Na3LiCrO4 (P-1)

The starting structure is that of Na4CrO4 (P-1), with the Na on one of its sites replaced by Li.

VASP relaxed the atoms and the lattice in PBE+U, with PBE PAW potentials (Li_sv, O, Na_pv, Cr_pv), a 520 eV cutoff, Gaussian smearing of 0.05 eV, U = 3.7 eV on Cr d and 5×4×3 k-points along the computed cell's own vectors. r2SCAN was run once at that geometry, with no U, from the same starting spins. Its potential for Cr has the 3p shell in the core. The spins are collinear and spin–orbit coupling is left out, so no moment has an orbital part. An atom's moment is the part within a sphere round it, so the atoms' moments needn't add up to the cell's. In a test, such moments on V to Ni lay typically 0.2 to 0.4 μB from measured ordered moments. In a test, a search of spin orders like the one below ended with antiparallel spins for three in four known antiferromagnets, and with parallel ones for seven in eight ferromagnets.

Computing times, on virtual CPUs of a shared server
Method | k-points | Work | Runs | Total CPU time
PBE+U (VASP) | 5×4×3 | 1 cell of 18 atoms, relaxed | 5 | 89 min
r2SCAN (VASP) | 5×4×3 | 1 cell of 18 atoms, fixed geometry | 1 | 39 min
A total includes any relaxation, mostly from another method's geometry, and further runs for band edges, spin states, other properties or references, whose cells and meshes can differ.

The PBE+U formation energy is against the pure elements, each relaxed by the same method but with no U on Cr. It includes the fitted corrections of Wang et al. (2021) that the Materials Project uses: −0.687 eV for each O and −1.999 eV for each Cr. In a test on known compounds, such values lay typically 0.05 eV per atom from measured enthalpies, and over 0.18 in one case of ten. It doesn't show whether the crystal is stable against other compounds.

Net spin moment of the 18-atom cell: PBE+U gives 4.00 μB, r2SCAN gives 3.99 μB
Formation energy: PBE+U gives −1.957 eV/atom
Volume: PBE+U gives 13.07 Å³ per atom

In PBE+U the state given has parallel spins, and a gap at the computed k-points. Its spins started with sizes of 4 μB on Cr. The crystal was first relaxed from a start with parallel spins, and one other pattern of signs was then tried at that geometry. The first state is the one given. The other had antiparallel spins that cancel, and lay within 1 meV per atom of Cr of it, above or below. So small a difference leaves the true order open. The relaxation kept the symmetry of the atoms and their starting spins. Any distortions of under 0.02 Å were then averaged out.

The crystal is triclinic, P-1 (No. 2), with a = 5.471 Å, b = 5.674 Å, c = 8.634 Å, α = 86.2°, β = 71.7°, γ = 67.9°. These and the sites are of the conventional cell, and the computed one has 18 atoms.

Element | Site | Position | Spin moment in PBE+U (μB) | Spin moment in r2SCAN (μB)
Li | 2i | 0.0291, 0.7348, 0.4686 | 0.00 | 0.00
O | 2i | 0.2454, 0.1328, 0.9125 | −0.01 | 0.01
O | 2i | 0.7155, 0.0409, 0.6126 | 0.00 | 0.02
O | 2i | 0.4777, 0.4978, 0.1908 | −0.01 | 0.02
O | 2i | 0.1770, 0.4545, 0.6216 | −0.01 | 0.02
Na | 2i | 0.5701, 0.2167, 0.3872 | 0.00 | 0.00
Na | 2i | 0.2262, 0.2546, 0.1772 | 0.00 | 0.00
Na | 2i | 0.2175, 0.7605, 0.0351 | 0.00 | 0.00
Cr | 2i | 0.4011, 0.2865, 0.7441 | 1.96 | 1.84